Relaxed structures: NaLiNb2O6

One point defect at a time was put into NaLiNb2O6: Na vacancy; Li-on-Nb antisite (site 2 of 2); Li interstitial. The perfect cell has 40 atoms. Its lattice was held, and the atoms relaxed.

A neutral Na vacancy in NaLiNb2O6 (R3), 40-atom cell, spin-polarized, relaxed in PBE (VASP):
{"group": "R3", "cell": {"a": 10.787, "c": 14.005}, "sites": [["Li", "3a", 0, 0, 0.2149], ["Li", "9b", 0.0034, 0.5014, 0.2106], ["Na", "9b", 0.1662, 0.334, 0.072], ["Nb", "3a", 0, 0, 0.5015], ["Nb", "3a", 0, 0, 0.9997], ["Nb", "9b", 0.004, 0.5011, 0.5023], ["Nb", "9b", 0.1676, 0.8285, 0.3305], ["O", "9b", 0.0022, 0.3036, 0.2659], ["O", "9b", 0.0369, 0.867, 0.9363], ["O", "9b", 0.0485, 0.1701, 0.4337], ["O", "9b", 0.0496, 0.6716, 0.4365], ["O", "9b", 0.1192, 0.4465, 0.4358], ["O", "9b", 0.1331, 0.6679, 0.9345], ["O", "9b", 0.1626, 0.0458, 0.1042], ["O", "9b", 0.1668, 0.1397, 0.5952]]}

A neutral Li-on-Nb antisite (site 2 of 2) in NaLiNb2O6 (R3), 40-atom cell, relaxed in PBE (VASP):
{"group": "R3", "cell": {"a": 10.787, "c": 14.005}, "sites": [["Li", "3a", 0, 0, 0.2092], ["Li", "3a", 0, 0, 0.5144], ["Li", "9b", 0.0073, 0.5078, 0.2191], ["Na", "3a", 0, 0, 0.7268], ["Na", "9b", 0.1797, 0.8181, 0.0843], ["Nb", "3a", 0, 0, 0.9936], ["Nb", "9b", 0.1636, 0.83, 0.332], ["Nb", "9b", 0.1639, 0.3413, 0.8363], ["O", "9b", 0.0019, 0.3041, 0.2657], ["O", "9b", 0.0113, 0.7229, 0.7619], ["O", "9b", 0.0328, 0.8651, 0.9305], ["O", "9b", 0.0781, 0.1807, 0.4323], ["O", "9b", 0.123, 0.4437, 0.4364], ["O", "9b", 0.1389, 0.6699, 0.9266], ["O", "9b", 0.1598, 0.0307, 0.1014], ["O", "9b", 0.1737, 0.1515, 0.6007]]}

A neutral Li interstitial in NaLiNb2O6 (R3), 40-atom cell, spin-polarized, relaxed in PBE (VASP):
{"group": "R3", "cell": {"a": 10.787, "c": 14.005}, "sites": [["Li", "3a", 0, 0, 0.6833], ["Li", "3a", 0, 0, 0.8425], ["Li", "9b", 0.1685, 0.8295, 0.0494], ["Na", "3a", 0, 0, 0.2514], ["Na", "9b", 0.0002, 0.4997, 0.2422], ["Nb", "3a", 0, 0, 0.0263], ["Nb", "3a", 0, 0, 0.4929], ["Nb", "9b", 0.0095, 0.5022, 0.5064], ["Nb", "9b", 0.1684, 0.338, 0.3363], ["O", "9b", 0.0306, 0.8633, 0.4278], ["O", "9b", 0.035, 0.367, 0.4325], ["O", "9b", 0.0449, 0.6694, 0.9347], ["O", "9b", 0.0465, 0.1649, 0.9333], ["O", "9b", 0.1203, 0.449, 0.9355], ["O", "9b", 0.1456, 0.6682, 0.4322], ["O", "9b", 0.1618, 0.0429, 0.5965], ["O", "9b", 0.1684, 0.1345, 0.1011]]}
